Relaxed structures: Ti2GaN

In Ti2GaN, every Ti atom was replaced by V, Zr or Hf. Each began in the structure of Ti2GaN, and the atoms and the lattice relaxed within its symmetry.

Ti2GaN (R-3m), relaxed in rev-vdW-DF2 (VASP):
{"group": "R-3m", "cell": {"a": 2.994, "c": 19.977}, "sites": [["Ga", "3a", 0, 0, 0], ["N", "3b", 0, 0, 0.5], ["Ti", "6c", 0, 0, 0.2245]]}

Ti2GaN (R-3m), relaxed in BEEF-vdW (VASP):
{"group": "R-3m", "cell": {"a": 3.012, "c": 20.156}, "sites": [["Ga", "3a", 0, 0, 0], ["N", "3b", 0, 0, 0.5], ["Ti", "6c", 0, 0, 0.2243]]}

Ti2GaN (R-3m), relaxed in r2SCAN+D3(BJ)-ATM (our DFT code):
{"group": "R-3m", "cell": {"a": 2.982, "c": 19.944}, "sites": [["Ga", "3a", 0, 0, 0], ["N", "3b", 0, 0, 0.5], ["Ti", "6c", 0, 0, 0.2247]]}

Ti2GaN (R-3m), relaxed in HISS (our DFT code):
{"group": "R-3m", "cell": {"a": 2.958, "c": 19.997}, "sites": [["Ga", "3a", 0, 0, 0], ["N", "3b", 0, 0, 0.5], ["Ti", "6c", 0, 0, 0.2243]]}

V2GaN (R-3m), relaxed in r2SCAN (our DFT code):
{"group": "R-3m", "cell": {"a": 2.91, "c": 19.202}, "sites": [["Ga", "3a", 0, 0, 0], ["N", "3b", 0, 0, 0.5], ["V", "6c", 0, 0, 0.2215]]}

V2GaN (R-3m), relaxed in PBEsol (our DFT code):
{"group": "R-3m", "cell": {"a": 2.897, "c": 19.061}, "sites": [["Ga", "3a", 0, 0, 0], ["N", "3b", 0, 0, 0.5], ["V", "6c", 0, 0, 0.2213]]}

V2GaN (R-3m), relaxed in r2SCAN+D3(BJ)-ATM (our DFT code):
{"group": "R-3m", "cell": {"a": 2.899, "c": 19.163}, "sites": [["Ga", "3a", 0, 0, 0], ["N", "3b", 0, 0, 0.5], ["V", "6c", 0, 0, 0.2217]]}

V2GaN (R-3m), relaxed in HSE06 (our DFT code):
{"group": "R-3m", "cell": {"a": 2.899, "c": 19.138}, "sites": [["Ga", "3a", 0, 0, 0], ["N", "3b", 0, 0, 0.5], ["V", "6c", 0, 0, 0.2203]]}

Zr2GaN (R-3m), relaxed in r2SCAN+D3(BJ)-ATM (our DFT code):
{"group": "R-3m", "cell": {"a": 3.252, "c": 20.851}, "sites": [["Ga", "3a", 0, 0, 0], ["N", "3b", 0, 0, 0.5], ["Zr", "6c", 0, 0, 0.2277]]}

Hf2GaN (R-3m), relaxed in rev-vdW-DF2 (VASP):
{"group": "R-3m", "cell": {"a": 3.196, "c": 20.787}, "sites": [["Ga", "3a", 0, 0, 0], ["Hf", "6c", 0, 0, 0.2275], ["N", "3b", 0, 0, 0.5]]}

Hf2GaN (R-3m), relaxed in BEEF-vdW (VASP):
{"group": "R-3m", "cell": {"a": 3.212, "c": 20.998}, "sites": [["Ga", "3a", 0, 0, 0], ["Hf", "6c", 0, 0, 0.2272], ["N", "3b", 0, 0, 0.5]]}

Hf2GaN (R-3m), relaxed in r2SCAN+D3(BJ)-ATM (our DFT code):
{"group": "R-3m", "cell": {"a": 3.195, "c": 20.696}, "sites": [["Ga", "3a", 0, 0, 0], ["Hf", "6c", 0, 0, 0.2278], ["N", "3b", 0, 0, 0.5]]}

Hf2GaN (R-3m), relaxed in HISS (our DFT code):
{"group": "R-3m", "cell": {"a": 3.196, "c": 20.764}, "sites": [["Ga", "3a", 0, 0, 0], ["Hf", "6c", 0, 0, 0.2273], ["N", "3b", 0, 0, 0.5]]}

Hf2GaN (R-3m), relaxed in HSE06 (our DFT code):
{"group": "R-3m", "cell": {"a": 3.202, "c": 20.871}, "sites": [["Ga", "3a", 0, 0, 0], ["Hf", "6c", 0, 0, 0.2271], ["N", "3b", 0, 0, 0.5]]}

Zr2GaN (R-3m), held on the lattice of Ti2GaN, relaxed in r2SCAN (our DFT code):
{"group": "R-3m", "cell": {"a": 2.992, "c": 20.005}, "sites": [["Ga", "3a", 0, 0, 0], ["N", "3b", 0, 0, 0.5], ["Zr", "6c", 0, 0, 0.2306]]}

Zr2GaN (R-3m), held on the lattice of Ti2GaN, relaxed in PBEsol (our DFT code):
{"group": "R-3m", "cell": {"a": 2.972, "c": 19.9}, "sites": [["Ga", "3a", 0, 0, 0], ["N", "3b", 0, 0, 0.5], ["Zr", "6c", 0, 0, 0.2303]]}

Zr2GaN (R-3m), held on the lattice of Ti2GaN, relaxed in r2SCAN+D3(BJ)-ATM (our DFT code):
{"group": "R-3m", "cell": {"a": 2.982, "c": 19.945}, "sites": [["Ga", "3a", 0, 0, 0], ["N", "3b", 0, 0, 0.5], ["Zr", "6c", 0, 0, 0.2307]]}

Zr2GaN (R-3m), held on the lattice of Ti2GaN, relaxed in HSE06 (our DFT code):
{"group": "R-3m", "cell": {"a": 2.972, "c": 20.073}, "sites": [["Ga", "3a", 0, 0, 0], ["N", "3b", 0, 0, 0.5], ["Zr", "6c", 0, 0, 0.2298]]}
